InAl7As7Bi (Cm)

This crystal was derived from InAl7As7Sb (Cm; itself made from AlAs by substitution) by replacing Sb by Bi.

How was it computed?
HSE06: hybrid DFT (VASP), gave the structure
r2SCAN: meta-GGA DFT (VASP), relaxed for itself

Computing times, on virtual CPUs of a shared Intel Xeon server
Method | k-points | One run
HSE06 (VASP) | 3×3×1 | 4.9 min on 8 CPUs
r2SCAN (VASP) | 7×7×2 | 5.1 min on 6 CPUs
mBEEF (VASP) | 7×7×2 | 5.8 min on 4 CPUs
mBJ (VASP) | 7×7×2 | 26 min on 6 CPUs
G0W0@r2SCAN (VASP) | 4×4×1 | 25 min on 16 CPUs
evGW0@r2SCAN (VASP) | 4×4×1 | 34 min on 16 CPUs
One run is the wall time to compute the 16-atom cell from scratch, at fixed geometry with those k-points, plus any analysis of its bands, orbitals and charges, which differs between methods. Semilocal runs correct the energies, forces and stresses of HSE06 (VASP) for a coarse k-mesh, and a single run's time leaves them out.

Spin-orbit coupling is left out of the properties listed below, though the crystal holds Bi. The HSE06 k-mesh is coarse, which can put its gap about 0.1 eV off.

Where are the atoms?
The crystal is monoclinic (Cm). Its primitive cell in POSCAR format:
InAl7As7Bi
1.0
6.7821 -2.0532 -0.0034
6.7821 2.0532 -0.0034
-2.4733 0 14.046
Al As In Bi
7 7 1 1
Direct
0.0035 0.0035 0.0097
0.7519 0.7519 0.1299
0.4995 0.4995 0.2498
0.2466 0.2466 0.3687
0.9941 0.9941 0.4906
0.7396 0.7396 0.6048
0.2533 0.2533 0.8938
0.5657 0.5657 0.0989
0.3133 0.3133 0.2187
0.0606 0.0606 0.3395
0.8089 0.8089 0.4571
0.5569 0.5569 0.5778
0.0719 0.0719 0.8611
0.8186 0.8186 0.9798
0.5136 0.5136 0.7518
0.302 0.302 0.718

What does the calculation predict?
Property | Method and value
Band gap (eV) | HSE06 gives 1.41, r2SCAN gives 1.06
Formation energy (eV/atom) | HSE06 gives −0.514, r2SCAN gives −0.507
Volume per atom (Å³) | HSE06 gives 24.45, r2SCAN gives 24.48

The self-consistent evGW0@r2SCAN in the program VASP gives a band gap of 1.36 eV. PBEsol in the program GPAW disagrees on the formation energy, giving −0.324 eV/atom. The machine-learned potential PET-OMat-S disagrees on the formation energy, giving −0.363 eV/atom. The tight-binding model GFN1-xTB has no result, as it failed a test of convergence.

What is known of its stability?
At 0 K, the machine-learned potential PET-OMat-S finds no imaginary vibration in a supercell of 64 atoms.